Crystal record: TiCuAl2 (I-4m2)

This crystal was built from CoCuAl2 (Imm2) by replacing Co by Ti.

The DFT code relaxed the cell in PBEsol, with the DFT code's soft PAW datasets, plane waves to 420 eV, Gaussian smearing of 0.1 eV. A copy was also relaxed with the hybrid HSE06.

Computing times, on virtual CPUs of a shared AMD EPYC server
Method | k-points | One run
PBEsol | 11×11×11 | 40 s on 1 CPU
r2SCAN | 11×11×11 | 57 s on 1 CPU
HSEsol | 9×9×9 | 54 s on 4 CPUs
HSE06 | 9×9×9 | 47 s on 4 CPUs
One run is the wall time to compute the 4-atom cell from scratch, at fixed geometry with those k-points, plus any analysis of its bands, orbitals and charges, which differs between methods.

The plasma energy is the unscreened one, from the bands' slopes on the Fermi surface, which was sampled on a fine grid of its own, and not on the k-mesh. It is not the plasmon's energy, which is shifted by transitions between bands. Among metals that have been measured, Drude fits to optical data mostly come within 10% of such values for simple and noble metals. They are up to about 40% lower for transition metals and their compounds, and lower still for strongly correlated ones. The mean over directions is a root mean square. The resistivity is only the part that phonons cause in a perfect, ordered crystal, by the Boltzmann equation with harmonic phonons and no thermal expansion. In tests, half of 74 compounds measured 1.1 to 2 times r2SCAN's value, or 1.2 to 2.1 times PBEsol's, in part from their defects. A quarter measured more, carbides often several times as much, and a few about a third less than was computed. The mean over directions is the inverse of the mean conductivity, and is near a polycrystal's value. HSE06 tends to make a metal's bands too wide and its moments too large, so a GGA is often nearer to measurement.

data_TiCuAl2
_symmetry_space_group_name_H-M 'I-4m2'
_symmetry_Int_Tables_number 119
_cell_length_a 3.796
_cell_length_b 3.796
_cell_length_c 8.074
_cell_angle_alpha 90
_cell_angle_beta 90
_cell_angle_gamma 90
loop_
_atom_site_label
_atom_site_fract_x
_atom_site_fract_y
_atom_site_fract_z
Al1 0 0 0
Al2 0 0.5 0.25
Ti1 0 0 0.5
Cu1 0.5 0 0.25

Property | PBEsol | HSE06
Formation energy (eV/atom) | −0.237 | −0.204
Volume per atom (Å³) | 14.55 | 14.89
Resistivity from phonons at 300 K (mean over directions), in μΩ cm | 33.8 | n/a
Drude plasma energy (mean over directions), in eV | 4.70 | n/a

It has no band gap in PBEsol. It has none in HSEsol or HSE06 either. The force field EAM has no result, as it relaxes the parent to another structure.

At 0 K, PBEsol finds no imaginary vibration in a supercell of 256 atoms, though r2SCAN in a DFT program finds an imaginary vibration in a supercell of 256 atoms, which may only come from too few k-points.